Crystal record: Ga7AlP4As4 (P3m1)

The starting structure is that of GaP (P6_3mc), with 1/8 of the Ga replaced by Al and 1/2 of the P replaced by As in one ordered arrangement.

Our DFT code relaxed the cell in r2SCAN, with our DFT code's soft PAW datasets, plane waves to 500 eV, Gaussian smearing of 0.02 eV. A copy was also relaxed with PBEsol (our DFT code) and the machine-learned potential MACE-MPA-0+D3(BJ).

Computing times, on virtual CPUs of a shared AMD EPYC server
Method | k-points | One run
r2SCAN (our DFT code) | 8×8×1 | 92 s on 1 CPU
r2SCAN (VASP) | 8×8×1 | not given
PBEsol (our DFT code) | 8×8×1 | 61 s on 1 CPU
HLE17 (VASP) | 8×8×1 | not given
r2SCAN+rVV10 (VASP) | 8×8×1 | not given
HSE06 (VASP) | 3×3×1 | not given
MACE-MPA-0+D3(BJ) | n/a | under 1 s on 1 CPU
One run is the wall time to compute the 16-atom cell from scratch, at fixed geometry with those k-points, plus any analysis of its bands, orbitals and charges, which differs between methods. Semilocal runs correct the energies, forces and stresses of HSE06 (VASP) for a coarse k-mesh, and a single run's time leaves them out.

The formation energy's elemental references include orthorhombic P. The hardness isn't simulated, but is estimated as 0.151 times the shear modulus, by Teter's empirical rule. In tests on known covalent crystals, that was typically within 20% of the measured hardness, and at times 50% off. It leaves out the hardening of real samples by alloying, dopants and other defects.

Property | r2SCAN | PBEsol | MACE-MPA-0+D3(BJ)
Formation energy (eV/atom) | −0.495 | −0.360 | −0.370
Bulk modulus (GPa) | n/a | 77 | 83
Vickers hardness estimate (GPa) | n/a | 7.0 | 5.8
Shear modulus (GPa) | n/a | 46 | 38

At 0 K, PBEsol finds no imaginary vibration at the zone centre.

The crystal is trigonal, P3m1 (No. 156), with a = 3.919 Å, c = 25.856 Å. Its sites are Al 1b (1/3, 2/3, 0.3773); P 1a (0, 0, 0.0911), 1b (1/3, 2/3, 0.4694), 1b (1/3, 2/3, 0.7195), 1b (1/3, 2/3, 0.9693); Ga 1b (1/3, 2/3, 0.1207), 1a (0, 0, 0.9992), 1a (0, 0, 0.2492), 1b (1/3, 2/3, 0.6278), 1a (0, 0, 0.4993), 1b (1/3, 2/3, 0.8777), 1a (0, 0, 0.7491); As 1b (1/3, 2/3, 0.2158), 1a (0, 0, 0.3440), 1a (0, 0, 0.5943), 1a (0, 0, 0.8442).